Relaxed structures: Hg2Zn5S6Se

The amount of N in Hg2Zn5S6Se was varied, by putting it in place of one S atom (site 1 of 6) in cells of 28 and 14 atoms. In each cell the atoms and the lattice relaxed.

Hg2Zn5S6Se (Cm), relaxed in PBEsol:
{"group": "Cm", "cell": {"a": 12.997, "b": 3.887, "c": 11.786, "beta": 95.77}, "sites": [["Hg", "2a", 0.0707, 0.5, 0.2784], ["Hg", "2a", 0.218, 0.5, 0.8492], ["S", "2a", 0.0297, 0, 0.4043], ["S", "2a", 0.1039, 0.5, 0.6639], ["S", "2a", 0.2633, 0.5, 0.2597], ["S", "2a", 0.3191, 0, 0.5387], ["S", "2a", 0.4059, 0.5, 0.8104], ["S", "2a", 0.4536, 0, 0.0942], ["Se", "2a", 0.1733, 0, 0.9846], ["Zn", "2a", 0.1437, 0, 0.568], ["Zn", "2a", 0.291, 0, 0.1579], ["Zn", "2a", 0.357, 0.5, 0.439], ["Zn", "2a", 0.4326, 0, 0.7067], ["Zn", "2a", 0.4883, 0.5, 0.9948]]}

Hg2Zn5S6Se (Cm), relaxed in r2SCAN+D3(BJ)-ATM:
{"group": "Cm", "cell": {"a": 13.044, "b": 3.895, "c": 11.828, "beta": 95.73}, "sites": [["Hg", "2a", 0.0706, 0.5, 0.2773], ["Hg", "2a", 0.218, 0.5, 0.8494], ["S", "2a", 0.0297, 0, 0.4047], ["S", "2a", 0.1039, 0.5, 0.6637], ["S", "2a", 0.2638, 0.5, 0.2602], ["S", "2a", 0.319, 0, 0.539], ["S", "2a", 0.4063, 0.5, 0.8103], ["S", "2a", 0.4528, 0, 0.0935], ["Se", "2a", 0.173, 0, 0.9855], ["Zn", "2a", 0.1437, 0, 0.5679], ["Zn", "2a", 0.2908, 0, 0.1582], ["Zn", "2a", 0.3573, 0.5, 0.4394], ["Zn", "2a", 0.4327, 0, 0.7065], ["Zn", "2a", 0.4883, 0.5, 0.9945]]}

Hg2Zn5S6Se (Cm), relaxed in HSE06:
{"group": "Cm", "cell": {"a": 13.147, "b": 3.939, "c": 11.905, "beta": 95.73}, "sites": [["Hg", "2a", 0.0709, 0.5, 0.2799], ["Hg", "2a", 0.2175, 0.5, 0.8496], ["S", "2a", 0.03, 0, 0.4036], ["S", "2a", 0.1041, 0.5, 0.6646], ["S", "2a", 0.2623, 0.5, 0.2587], ["S", "2a", 0.3192, 0, 0.5384], ["S", "2a", 0.4049, 0.5, 0.8112], ["S", "2a", 0.4547, 0, 0.0955], ["Se", "2a", 0.1737, 0, 0.9828], ["Zn", "2a", 0.1435, 0, 0.5683], ["Zn", "2a", 0.2909, 0, 0.1567], ["Zn", "2a", 0.3568, 0.5, 0.4381], ["Zn", "2a", 0.4323, 0, 0.7073], ["Zn", "2a", 0.4891, 0.5, 0.9954]]}

Hg2Zn5S6Se (Cm), relaxed in r2SCAN50:
{"group": "Cm", "cell": {"a": 13.057, "b": 3.912, "c": 11.814, "beta": 95.71}, "sites": [["Hg", "2a", 0.071, 0.5, 0.2798], ["Hg", "2a", 0.2175, 0.5, 0.8497], ["S", "2a", 0.0302, 0, 0.4029], ["S", "2a", 0.1042, 0.5, 0.6652], ["S", "2a", 0.2618, 0.5, 0.2585], ["S", "2a", 0.3193, 0, 0.5384], ["S", "2a", 0.4044, 0.5, 0.8117], ["S", "2a", 0.455, 0, 0.096], ["Se", "2a", 0.1739, 0, 0.982], ["Zn", "2a", 0.1435, 0, 0.5682], ["Zn", "2a", 0.2906, 0, 0.1563], ["Zn", "2a", 0.3569, 0.5, 0.4379], ["Zn", "2a", 0.4322, 0, 0.7077], ["Zn", "2a", 0.4894, 0.5, 0.9957]]}

N substituting for S (site 1 of 6) in Hg2Zn5S6Se (Cm), 8.33% N, relaxed in r2SCAN:
28
Lattice="-6.4722 1.9042 -0.0066 0.0019 7.6236 0.001 1.1655 3.8106 -11.818" pbc="T T T"
Zn -5.199 5.734 -11.747
Zn -5.22 9.508 -11.738
Se -1.173 7.49 -11.583
Se -1.158 11.556 -11.548
Hg -1.84 9.508 -10.006
S -4.33 5.759 -9.599
S -4.36 9.485 -9.587
Hg -1.794 5.743 -9.472
Zn -4.786 11.441 -8.378
Zn -5.082 7.609 -8.27
N -0.505 5.719 -7.765
S -0.575 9.531 -7.843
Zn -1.074 4.06 -6.87
Zn -1.092 7.378 -6.876
S -3.459 7.595 -6.469
S -3.426 3.836 -6.438
Zn -4.021 9.514 -5.275
Zn -4.066 5.729 -5.22
S 0.113 3.829 -4.857
S 0.14 7.604 -4.886
Hg -0.586 1.889 -3.386
Hg -0.538 5.732 -3.314
S -3.087 5.726 -3.066
S -3.11 9.519 -3.103
Zn -3.586 3.803 -1.865
Zn -3.583 7.63 -1.827
S -5.798 3.812 -1.174
S -5.797 7.619 -1.107

N substituting for S (site 1 of 6) in Hg2Zn5S6Se (Cm), 8.33% N, relaxed in PBEsol:
28
Lattice="-6.4269 1.8929 -0.0019 0.0008 7.5745 0.0001 1.1657 3.7872 -11.7318" pbc="T T T"
Zn -5.15 5.698 -11.649
Zn -5.168 9.451 -11.647
Se -1.156 7.442 -11.49
Se -1.144 11.485 -11.454
Hg -1.821 9.447 -9.927
S -4.282 5.727 -9.517
S -4.315 9.423 -9.508
Hg -1.761 5.705 -9.44
Zn -4.745 11.37 -8.312
Zn -5.041 7.561 -8.202
S -0.567 9.47 -7.779
N -0.503 5.682 -7.719
Zn -1.069 4.035 -6.824
Zn -1.09 7.33 -6.832
S -3.398 3.812 -6.384
S -3.433 7.548 -6.419
Zn -4.036 5.693 -5.174
Zn -3.995 9.454 -5.231
S 0.111 3.803 -4.818
S 0.136 7.558 -4.849
Hg -0.579 1.878 -3.36
Hg -0.534 5.696 -3.298
S -3.081 9.458 -3.078
S -3.057 5.691 -3.038
Zn -3.561 3.779 -1.849
Zn -3.56 7.584 -1.811
S -5.761 3.787 -1.162
S -5.762 7.573 -1.1

N substituting for S (site 1 of 6) in Hg2Zn5S6Se (Cm), 8.33% N, relaxed in r2SCAN+D3(BJ)-ATM:
28
Lattice="-6.4489 1.8955 -0.0059 0.0024 7.5905 0.0013 1.1628 3.7936 -11.7832" pbc="T T T"
Zn -5.181 5.709 -11.715
Zn -5.199 9.465 -11.699
Se -1.169 7.447 -11.548
Se -1.155 11.515 -11.514
Hg -1.825 9.466 -9.984
S -4.319 5.733 -9.573
S -4.339 9.442 -9.557
Hg -1.8 5.718 -9.429
Zn -4.767 11.389 -8.35
Zn -5.06 7.577 -8.245
S -0.572 9.489 -7.82
N -0.5 5.694 -7.741
Zn -1.088 7.349 -6.853
Zn -1.067 4.039 -6.849
S -3.444 7.561 -6.452
S -3.41 3.819 -6.42
Zn -4.005 9.473 -5.262
Zn -4.049 5.704 -5.204
S 0.141 7.573 -4.871
S 0.114 3.811 -4.842
Hg -0.584 1.88 -3.369
Hg -0.534 5.707 -3.302
S -3.074 5.701 -3.058
S -3.1 9.476 -3.098
Zn -3.569 3.787 -1.861
Zn -3.569 7.597 -1.821
S -5.774 3.797 -1.17
S -5.777 7.585 -1.102

N substituting for S (site 1 of 6) in Hg2Zn5S6Se (Cm), 8.33% N, relaxed in HSE06:
28
Lattice="-6.4955 1.9154 -0.0056 0.0077 7.688 0.0029 1.1739 3.8407 -11.8429" pbc="T T T"
Zn -5.202 5.779 -11.776
Zn -5.222 9.586 -11.772
Se -1.176 7.551 -11.58
Se -1.158 11.645 -11.543
Hg -1.842 9.58 -10.013
S -4.325 5.803 -9.615
S -4.353 9.561 -9.611
Hg -1.799 5.781 -9.504
Zn -4.789 11.532 -8.392
Zn -5.104 7.67 -8.281
S -0.57 9.61 -7.865
N -0.519 5.766 -7.804
Zn -1.07 4.102 -6.891
Zn -1.084 7.432 -6.896
S -3.471 7.655 -6.473
S -3.437 3.863 -6.441
Zn -4.026 9.589 -5.273
Zn -4.075 5.774 -5.22
S 0.113 3.861 -4.852
S 0.143 7.664 -4.879
Hg -0.584 1.904 -3.428
Hg -0.539 5.776 -3.347
S -3.078 5.77 -3.052
S -3.094 9.595 -3.091
Zn -3.605 3.829 -1.865
Zn -3.596 7.692 -1.826
S -5.835 3.842 -1.191
S -5.83 7.684 -1.125

N substituting for S (site 1 of 6) in Hg2Zn5S6Se (Cm), 16.7% N, spin-polarized, relaxed in r2SCAN:
14
Lattice="0 -3.7149 0 -6.4278 1.8575 -0.0261 1.1214 0 -11.776" pbc="T T T"
Zn -5.28 -1.857 -11.707
Se -1.267 0 -11.445
S -4.393 -1.857 -9.578
Hg -1.864 -1.857 -9.428
Zn -5.044 0 -8.266
N -0.521 -1.857 -7.76
Zn -0.959 0 -7.05
S -3.378 0 -6.523
Zn -3.962 -1.857 -5.278
S 0.153 0 -4.955
Hg -0.556 -1.857 -3.388
S -3.078 -1.857 -3.094
Zn -3.568 0 -1.803
S -5.801 0 -1.186

N substituting for S (site 1 of 6) in Hg2Zn5S6Se (Cm), 16.7% N, spin-polarized, relaxed in PBEsol:
14
Lattice="0 -3.6928 0 -6.3773 1.8464 -0.0221 1.1196 0 -11.6895" pbc="T T T"
Zn -5.225 -1.846 -11.607
Se -1.252 0 -11.353
S -4.337 -1.846 -9.494
Hg -1.82 -1.846 -9.395
Zn -4.998 0 -8.197
N -0.519 -1.846 -7.705
Zn -0.961 0 -7.003
S -3.349 0 -6.468
Zn -3.937 -1.846 -5.232
S 0.146 0 -4.912
Hg -0.549 -1.846 -3.365
S -3.048 -1.846 -3.067
Zn -3.543 0 -1.788
S -5.762 0 -1.173

N substituting for S (site 1 of 6) in Hg2Zn5S6Se (Cm), 16.7% N, spin-polarized, relaxed in r2SCAN+D3(BJ)-ATM:
14
Lattice="0 -3.7 0 -6.4037 1.85 -0.0273 1.1149 0 -11.7401" pbc="T T T"
Zn -5.265 -1.85 -11.67
Se -1.269 0 -11.41
S -4.378 -1.85 -9.55
Hg -1.857 -1.85 -9.402
Zn -5.023 0 -8.24
N -0.52 -1.85 -7.735
Zn -0.958 0 -7.028
S -3.361 0 -6.506
Zn -3.946 -1.85 -5.264
S 0.152 0 -4.941
Hg -0.554 -1.85 -3.376
S -3.069 -1.85 -3.087
Zn -3.557 0 -1.798
S -5.782 0 -1.183

N substituting for S (site 1 of 6) in Hg2Zn5S6Se (Cm), 16.7% N, spin-polarized, relaxed in r2SCAN50:
14
Lattice="0 -3.648 0 -6.4522 1.824 0.0159 1.2032 0 -11.9097" pbc="T T T"
Zn -5.191 -1.824 -11.845
Se -1.164 0 -11.553
S -4.341 -1.824 -9.7
Hg -1.955 -1.824 -9.329
Zn -5.065 0 -8.353
N -0.487 -1.824 -7.856
Zn -0.89 0 -7.116
S -3.373 0 -6.596
Zn -3.914 -1.824 -5.319
S 0.199 0 -4.965
Hg -0.549 -1.824 -3.403
S -3.024 -1.824 -3.127
Zn -3.534 0 -1.802
S -5.779 0 -1.217
